Relaxed structures: InGa3Sb4

Biaxial strain was applied to InGa3Sb4 in the (111) plane. Positive strain is tensile. The atoms and the rest of the lattice relaxed, so that the only stress is the imposed one.

InGa3Sb4 (P-43m), -0.75% biaxial strain in the (111) plane, relaxed in PBE (GPAW):
{"group": "R3m", "cell": {"a": 8.861, "c": 10.981}, "sites": [["Ga", "9b", 0.0002, 0.5001, 0.9996], ["In", "3a", 0, 0, 0.9988], ["Sb", "3a", 0, 0, 0.7425], ["Sb", "9b", 0.1718, 0.3436, 0.0867]]}

InGa3Sb4 (P-43m), -1.5% biaxial strain in the (111) plane, relaxed in PBE (GPAW):
{"group": "R3m", "cell": {"a": 8.795, "c": 11.023}, "sites": [["Ga", "9b", 0.0006, 0.5003, 0.9992], ["In", "3a", 0, 0, 0.9976], ["Sb", "3a", 0, 0, 0.7425], ["Sb", "9b", 0.1717, 0.3434, 0.0874]]}

InGa3Sb4 (P-43m), -2.25% biaxial strain in the (111) plane, relaxed in PBE (GPAW):
{"group": "R3m", "cell": {"a": 8.728, "c": 11.067}, "sites": [["Ga", "9b", 0.0013, 0.5006, 0.499], ["In", "3a", 0, 0, 0.4959], ["Sb", "3a", 0, 0, 0.2422], ["Sb", "9b", 0.1714, 0.3428, 0.5883]]}

InGa3Sb4 (P-43m), -2.25% biaxial strain in the (111) plane, other dimensions held, relaxed in PBE (GPAW):
{"group": "R3m", "cell": {"a": 8.728, "c": 10.935}, "sites": [["Ga", "9b", 0.0008, 0.5004, 0.4993], ["In", "3a", 0, 0, 0.4972], ["Sb", "3a", 0, 0, 0.2421], ["Sb", "9b", 0.1717, 0.3433, 0.5876]]}
